Computed properties of Hf3Cr3As2P (P-6)

This crystal was built from HfCrP (P-62m) by replacing 66.7% of the P by As in an ordered pattern.

We optimised the atoms and lattice with plane-wave r2SCAN in our DFT code, keeping the symmetry. For comparison we relaxed it with the hybrid HSE06 (our DFT code), PBEsol (our DFT code) and the machine-learned potential MACE-MPA-0.

Computing times, on virtual CPUs of a shared AMD EPYC server
Method | k-points | One run
r2SCAN (our DFT code) | 6×6×10 | 94 s on 1 CPU
r2SCAN (VASP) | 6×6×10 | not given
PBEsol (our DFT code) | 6×6×10 | 59 s on 1 CPU
r2SCAN+rVV10 (our DFT code) | 6×6×10 | 51 s on 1 CPU
MGGAC (VASP) | 6×6×10 | not given
HSE06 (our DFT code) | 6×6×10 | 74 s on 8 CPUs
HSE03 (our DFT code) | 6×6×10 | 77 s on 8 CPUs
MACE-MPA-0 | n/a | under 1 s on 1 CPU
PBEsol+DMFT (w2dynamics) | 10×6×6 | not given
One run is the wall time to compute the 9-atom cell from scratch, at fixed geometry with those k-points, plus any analysis of its bands, orbitals and charges, which differs between methods. DMFT's k-points and times are for primitive cells, which can have fewer atoms, and one run covers its bands and all the iterations of its loop.

The properties listed below are for a state with no moment on Cr. The formation energy's elemental references include orthorhombic P. HSE06 tends to make a metal's bands too wide and its moments too large, so a GGA is often nearer to measurement. The density of states is a broadened average over interpolated bands, and can be 20% or more from the value at the Fermi level itself.

Property | r2SCAN | HSE06 | PBEsol | MACE-MPA-0
Formation energy (eV/atom) | −0.662 | −0.471 | −0.747 | −0.665
Volume per atom (Å³) | 14.96 | 14.89 | 14.67 | 15.25
Bulk modulus (GPa) | n/a | n/a | n/a | 156
Density of states within 0.4 eV of E_F (states/eV per atom) | 0.72 | 0.46 | 0.71 | n/a

It has no band gap in r2SCAN, and the states at the Fermi level are mainly Cr d. It has none in HSE06 or HSE03 either. Dynamical mean-field theory (PBEsol+DMFT in w2dynamics; U = 4.5 eV and J = 0.7 eV on Cr d; a static U of 2 eV on As p and 2 eV on P p) describes the paramagnet at 600 K. Such results depend on U and J, and some true Mott insulators stay metals. The paramagnet is a Fermi liquid. It has a mass enhancement of 1.4 and no large unscreened d moment.

At 0 K, MACE-MPA-0 finds no imaginary vibration in a supercell of 72 atoms. Its r2SCAN energy of mixing from HfCrP and HfCrAs in the P-62m structure is +14 meV/atom.

The crystal is hexagonal (P-6). Its primitive cell in extended XYZ format, in Å:
9
Lattice="6.7265 0 0 -3.3632 5.8253 0 0 0 3.436" pbc="T T T"
As 0 0 0
As 3.363 1.942 1.718
P 0 3.884 1.718
Cr -0.822 1.505 1.718
Cr -1.648 5.785 1.718
Cr 2.47 4.361 1.718
Hf -1.949 3.491 0
Hf 0.634 5.767 0
Hf 1.314 2.392 0